Cs3B2V3O12 (P-62m)

The starting structure is that of K3B2Nb3O12 (P-62m), with Nb replaced by V, and K replaced by Cs.

VASP relaxed the atoms and the lattice in PBE+U, with PBE PAW potentials (B, O, V_pv, Cs_sv), a 520 eV cutoff, Gaussian smearing of 0.05 eV, U = 3.25 eV on V d and 3×3×6 k-points along the computed cell's own vectors. r2SCAN was run once at that geometry, with no U, from the same starting spins. The spins are collinear and spin–orbit coupling is left out, so no moment has an orbital part. An atom's moment is the part within a sphere round it, so the atoms' moments needn't add up to the cell's.

Computing times, on virtual CPUs of a shared server
Method | k-points | Work | Runs | Total CPU time
PBE+U (VASP) | 3×3×6 | 1 cell of 20 atoms, relaxed | 3 | 32 min
r2SCAN (VASP) | 3×3×6 | 1 cell of 20 atoms, fixed geometry | 1 | 26 min
A total includes any relaxation, mostly from another method's geometry, and further runs for band edges, spin states, other properties or references, whose cells and meshes can differ.

A machine-learned potential finds that the relaxed structure, once disturbed, distorts and gains about 180 meV per atom or more. The PBE+U formation energy is against the pure elements, each relaxed by the same method but with no U on V. It includes the fitted corrections of Wang et al. (2021) that the Materials Project uses: −0.687 eV for each O and −1.700 eV for each V. In a test on known compounds, such values lay typically 0.05 eV per atom from measured enthalpies, and over 0.18 in one case of ten. It doesn't show whether the crystal is stable against other compounds.

The crystal is hexagonal, P-62m (No. 189), with a = 8.781 Å, c = 3.856 Å. These and the sites are of the conventional cell, and the computed one has 20 atoms.

Element | Site | Position | Spin moment in PBE+U (μB) | Spin moment in r2SCAN (μB)
B | 2c | 1/3, 2/3, 0 | 0.00 | 0.00
O | 6j | 0.2995, 0.4933, 0 | 0.00 | 0.00
O | 3g | 0, 0.7515, 1/2 | 0.00 | 0.00
O | 3f | 0, 0.1646, 0 | 0.00 | 0.00
V | 3f | 0, 0.7625, 0 | 0.00 | 0.00
Cs | 3g | 0, 0.4070, 1/2 | 0.00 | 0.00

Property | Method and value
Net spin moment of the 20-atom cell | PBE+U gives 0.00 μB, r2SCAN gives 0.00 μB
Formation energy | PBE+U gives −2.282 eV/atom
Volume | PBE+U gives 12.88 Å³ per atom

In PBE+U the state given has no atom with a moment of 0.1 μB or more, and a gap at the computed k-points. Its spins started with sizes of 3 μB on V. The crystal was first relaxed from a start with parallel spins, and one other pattern of signs was then tried at that geometry. That ended with much the same moments as the first. An order that wasn't tried may lie lower. The relaxation kept the symmetry of the atoms and their starting spins. Any distortions of under 0.02 Å were then averaged out.